Tetragonal HgZn4STe4 from first principles

The starting structure is that of ZnTe (F-43m), with 1/5 of the Te replaced by S and 1/5 of the Zn replaced by Hg in one ordered arrangement.

The geometry is from HSE06 (our DFT code, 420 eV cutoff) under symmetry constraints. Values from r2SCAN (our DFT code) and LDA+U (VASP; U = 5 eV on Zn d) follow a separate relaxation.

Computing times, on virtual CPUs of a shared AMD EPYC server
Method | k-points | One run
HSE06 (our DFT code) | 5×5×5 | 1.7 min on 6 CPUs
r2SCAN (our DFT code) | 5×5×5 | 1.9 min on 1 CPU
LDA+U (VASP) | 5×5×5 | not given
revTPSS (VASP) | 5×5×5 | not given
PBE0-1/3 (our DFT code) | 3×3×3 | 1.9 min on 2 CPUs
One run is the wall time to compute the 10-atom cell from scratch, at fixed geometry with those k-points, plus any analysis of its bands, orbitals and charges, which differs between methods. Semilocal runs correct the energies, forces and stresses of PBE0-1/3 (our DFT code) for a coarse k-mesh, and a single run's time leaves them out.

Spin-orbit coupling is left out of the properties listed below, though the crystal holds Hg and Te. The formation energy's elemental references include the S8 molecule.

Band gap (eV): HSE06 gives 1.73, r2SCAN gives 1.33, LDA+U gives 1.13
Formation energy (eV/atom): HSE06 gives −0.588, r2SCAN gives −0.543
Volume per atom (Å³): HSE06 gives 27.99, r2SCAN gives 27.64, LDA+U gives 25.85
Harmonic-mean electron mass (m_e): r2SCAN gives 0.104, LDA+U gives 0.090

In HSE06 the gap is direct. PBE0-1/3 typically makes a semiconductor's gap 1.1 eV too wide. The hybrid PBE0-1/3 in our DFT code disagrees on the band gap, giving 2.94 eV. Local-orbital LDA in the program GPAW disagrees on the band gap, giving 0.63 eV.

At 0 K, HSE06 finds no imaginary vibration at the zone centre.

The crystal is tetragonal (I-4). Its primitive cell in extended XYZ format, in Å:
10
Lattice="-4.7983 4.7983 3.0389 4.7983 -4.7983 3.0389 4.7983 4.7983 -3.0389" pbc="T T T"
S 0 0 0
Zn 3.918 3.049 1.666
Zn 3.049 5.679 -1.666
Zn 1.75 -0.88 1.373
Zn 0.88 1.75 4.705
Te 2.055 3.768 -0.091
Te 5.829 2.055 0.091
Te -1.031 2.744 3.13
Te 2.744 1.031 2.948
Hg 0 4.798 1.519